Relaxed structures: Al2SiO5

In Al2SiO5, one Si atom in 4 was replaced by V, Zn or As. All runs used one cell of 32 atoms, in which the atoms and the lattice relaxed.

V substituting for Si in Al2SiO5 (Pnma), 1 in 4, spin-polarized, relaxed in r2SCAN:
32
Lattice="0 5.8192 0 -0.0358 0 7.5668 7.7045 0 -0.0371" pbc="T T T"
Al 7.694 2.927 -0.029
Al 7.694 5.801 -0.029
O 3.903 4.364 0.069
O 6.004 3.001 0.957
O 6.004 5.728 0.957
O 0.503 1.455 1.07
Al 5.151 1.455 1.141
O 0.627 4.364 1.113
Si 5.089 4.364 1.112
Si 1.197 4.364 2.641
Al 1.18 1.455 2.693
O 4.388 1.455 2.687
O 4.517 4.364 2.653
O 2.112 2.997 2.806
O 2.112 5.731 2.806
Al 3.844 2.918 3.718
O 0.01 4.364 3.692
Al 3.844 5.811 3.718
O -0.008 1.455 3.939
O 5.558 0.086 4.679
O 3.116 1.455 4.707
O 5.558 2.824 4.679
O 3.337 4.364 4.815
Si 6.462 1.455 4.898
Al 6.484 4.364 4.853
V 2.594 1.455 6.399
Al 2.646 4.364 6.429
O 6.969 1.455 6.461
O 7.061 4.364 6.496
O 1.605 2.951 6.639
O 1.605 5.777 6.639
O 3.875 1.455 7.504

V substituting for Si in Al2SiO5 (Pnma), 1 in 4, spin-polarized, relaxed in PBEsol:
32
Lattice="0 5.8338 0 -0.0391 0 7.5801 7.7195 0 -0.0405" pbc="T T T"
Al 7.71 2.933 -0.031
Al 7.71 5.818 -0.031
O 3.903 4.375 0.074
O 6.022 3.009 0.959
O 6.022 5.742 0.959
O 0.499 1.458 1.077
Al 5.162 1.458 1.132
O 0.635 4.375 1.107
Si 5.1 4.375 1.113
Si 1.2 4.375 2.645
Al 1.184 1.458 2.704
O 4.394 1.458 2.686
O 4.532 4.375 2.664
O 2.122 3.004 2.806
O 2.122 5.746 2.806
Al 3.85 2.925 3.721
O 0.006 4.375 3.695
Al 3.85 5.826 3.721
O -0.003 1.458 3.959
O 5.559 0.086 4.689
O 3.11 1.458 4.706
O 5.559 2.831 4.689
O 3.339 4.375 4.819
Si 6.47 1.458 4.908
Al 6.492 4.375 4.857
V 2.597 1.458 6.4
Al 2.644 4.375 6.44
O 6.97 1.458 6.482
O 7.074 4.375 6.505
O 1.604 2.949 6.649
O 1.604 5.801 6.649
O 3.884 1.458 7.494

V substituting for Si in Al2SiO5 (Pnma), 1 in 4, spin-polarized, relaxed in r2SCAN+D3(BJ)-ATM:
32
Lattice="0 5.813 0 -0.0364 0 7.5509 7.6819 0 -0.0377" pbc="T T T"
Al 7.67 2.924 -0.03
Al 7.67 5.795 -0.03
O 3.89 4.36 0.07
O 5.991 2.998 0.958
O 5.991 5.722 0.958
O 0.507 1.453 1.067
Al 5.138 1.453 1.137
O 0.629 4.36 1.108
Si 5.077 4.36 1.111
Si 1.196 4.36 2.634
Al 1.182 1.453 2.688
O 4.378 1.453 2.682
O 4.508 4.36 2.651
O 2.111 2.995 2.796
O 2.111 5.725 2.796
Al 3.833 2.915 3.71
O 0.011 4.36 3.684
Al 3.833 5.805 3.71
O -0.006 1.453 3.932
O 5.537 0.086 4.671
O 3.1 1.453 4.694
O 5.537 2.821 4.671
O 3.324 4.36 4.803
Al 6.461 4.36 4.842
Si 6.44 1.453 4.888
V 2.581 1.453 6.385
Al 2.636 4.36 6.415
O 6.943 1.453 6.451
O 7.033 4.36 6.483
O 1.595 2.95 6.619
O 1.595 5.77 6.619
O 3.862 1.453 7.487

Zn substituting for Si in Al2SiO5 (Pnma), 1 in 4, spin-polarized, relaxed in r2SCAN:
32
Lattice="0 5.8186 0 -0.068 0 7.5454 7.7726 0 -0.0698" pbc="T T T"
Al 0.001 2.925 0.016
O 3.948 4.364 0.039
Al 0.001 5.803 0.016
O 6.05 3.015 0.933
O 6.05 5.713 0.933
O 0.448 1.455 1.119
Al 5.253 1.455 1.118
O 0.558 4.364 1.15
Si 5.122 4.364 1.109
O 4.383 1.455 2.593
O 4.532 4.364 2.637
Al 1.189 1.455 2.73
Si 1.185 4.364 2.653
O 2.105 3.005 2.776
O 2.105 5.722 2.776
Al 3.843 0.005 3.709
Al 3.843 2.904 3.709
O 0.017 4.364 3.724
O -0.036 1.455 3.938
O 5.595 0.087 4.623
O 3.14 1.455 4.592
O 5.595 2.822 4.623
O 3.328 4.364 4.795
Al 6.511 4.364 4.801
Si 6.497 1.455 4.861
Zn 2.526 1.455 6.35
O 7.024 1.455 6.419
Al 2.605 4.364 6.403
O 7.075 4.364 6.452
O 1.557 2.99 6.707
O 1.557 5.738 6.707
O 4.188 1.455 7.192

Zn substituting for Si in Al2SiO5 (Pnma), 1 in 4, spin-polarized, relaxed in PBEsol:
32
Lattice="0 5.8455 0 -0.0604 0 7.5459 7.773 0 -0.062" pbc="T T T"
Al 0.009 2.938 0.017
O 3.923 4.384 0.048
Al 0.009 5.83 0.017
O 6.08 3.042 0.941
O 6.08 5.726 0.941
O 0.463 1.461 1.113
Al 5.294 1.461 1.095
O 0.606 4.384 1.124
Si 5.122 4.384 1.098
O 4.422 1.461 2.607
Si 1.215 4.384 2.641
O 4.55 4.384 2.643
Al 1.205 1.461 2.727
O 2.134 3.014 2.779
O 2.134 5.755 2.779
Al 3.857 2.927 3.715
O 0.031 4.384 3.701
Al 3.857 5.842 3.715
O 0.006 1.461 3.97
O 5.61 0.088 4.616
O 3.193 1.461 4.617
O 5.61 2.835 4.616
O 3.356 4.384 4.794
Al 6.525 4.384 4.785
Si 6.512 1.461 4.872
Zn 2.518 1.461 6.36
Al 2.592 4.384 6.39
O 6.961 1.461 6.461
O 7.068 4.384 6.456
O 1.51 3.011 6.607
O 1.51 5.757 6.607
O 3.955 1.461 7.467

Zn substituting for Si in Al2SiO5 (Pnma), 1 in 4, spin-polarized, relaxed in r2SCAN+D3(BJ)-ATM:
32
Lattice="0 5.8122 0 -0.0699 0 7.527 7.7521 0 -0.0717" pbc="T T T"
Al 0 2.922 0.018
O 3.935 4.359 0.04
Al 0 5.797 0.018
O 6.038 3.011 0.933
O 6.038 5.707 0.933
O 0.451 1.453 1.119
Al 5.241 1.453 1.11
O 0.559 4.359 1.144
Si 5.111 4.359 1.106
O 4.369 1.453 2.583
Si 1.183 4.359 2.646
O 4.524 4.359 2.633
Al 1.192 1.453 2.728
O 2.105 3.003 2.764
O 2.105 5.715 2.764
Al 3.832 0.005 3.698
Al 3.832 2.902 3.698
O 0.016 4.359 3.716
O -0.033 1.453 3.933
O 5.575 0.088 4.611
O 3.122 1.453 4.576
O 5.575 2.818 4.611
Si 6.477 1.453 4.849
O 3.316 4.359 4.783
Al 6.487 4.359 4.785
Zn 2.518 1.453 6.336
O 6.999 1.453 6.407
Al 2.593 4.359 6.386
O 7.049 4.359 6.435
O 1.547 2.986 6.686
O 1.547 5.732 6.686
O 4.181 1.453 7.164

As substituting for Si in Al2SiO5 (Pnma), 1 in 4, spin-polarized, relaxed in r2SCAN:
32
Lattice="0 5.8232 0 -0.0255 0 7.4241 7.7744 0 -0.0254" pbc="T T T"
O 3.924 4.367 0.115
O 0.536 1.456 1.036
O 6.081 3.011 1
O 6.081 5.724 1
Al 5.209 1.456 1.107
O 0.682 4.367 1.061
Si 5.151 4.367 1.129
O 4.316 1.456 2.609
Si 1.204 4.367 2.61
O 4.541 4.367 2.644
Al 1.184 1.456 2.67
O 2.111 2.999 2.803
O 2.111 5.736 2.803
O 7.747 4.367 3.572
Al 3.849 2.915 3.702
Al 3.849 5.82 3.702
O 7.702 1.456 3.799
O 5.587 0.092 4.588
O 5.587 2.819 4.588
Al 6.5 4.367 4.745
O 3.127 1.456 4.773
Si 6.489 1.456 4.815
O 3.393 4.367 4.754
Al 2.676 4.367 6.327
O 7.058 1.456 6.351
O 1.604 2.963 6.389
O 7.119 4.367 6.377
O 1.604 5.772 6.389
As 2.674 1.456 6.5
O 4.346 1.456 7.004
Al 7.732 2.928 7.396
Al 7.732 5.806 7.396

As substituting for Si in Al2SiO5 (Pnma), 1 in 4, spin-polarized, relaxed in r2SCAN+D3(BJ)-ATM:
32
Lattice="0 5.8147 0 -0.026 0 7.4056 7.755 0 -0.0258" pbc="T T T"
O 3.911 4.361 0.117
O 0.539 1.454 1.034
O 6.071 3.006 1.001
O 6.071 5.716 1.001
Al 5.199 1.454 1.103
O 0.686 4.361 1.054
Si 5.14 4.361 1.127
O 4.306 1.454 2.6
Si 1.204 4.361 2.602
O 4.533 4.361 2.641
Al 1.185 1.454 2.665
O 2.11 2.995 2.794
O 2.11 5.727 2.794
O 7.726 4.361 3.561
Al 3.839 2.91 3.693
Al 3.839 5.812 3.693
O 7.684 1.454 3.79
O 5.569 0.092 4.577
O 5.569 2.815 4.577
O 3.381 4.361 4.744
Al 6.478 4.361 4.73
O 3.113 1.454 4.758
Si 6.47 1.454 4.804
O 7.037 1.454 6.339
Al 2.663 4.361 6.313
O 1.595 2.956 6.369
O 7.097 4.361 6.36
O 1.595 5.766 6.369
As 2.666 1.454 6.486
O 4.34 1.454 6.98
Al 7.712 2.924 7.377
Al 7.712 5.798 7.377
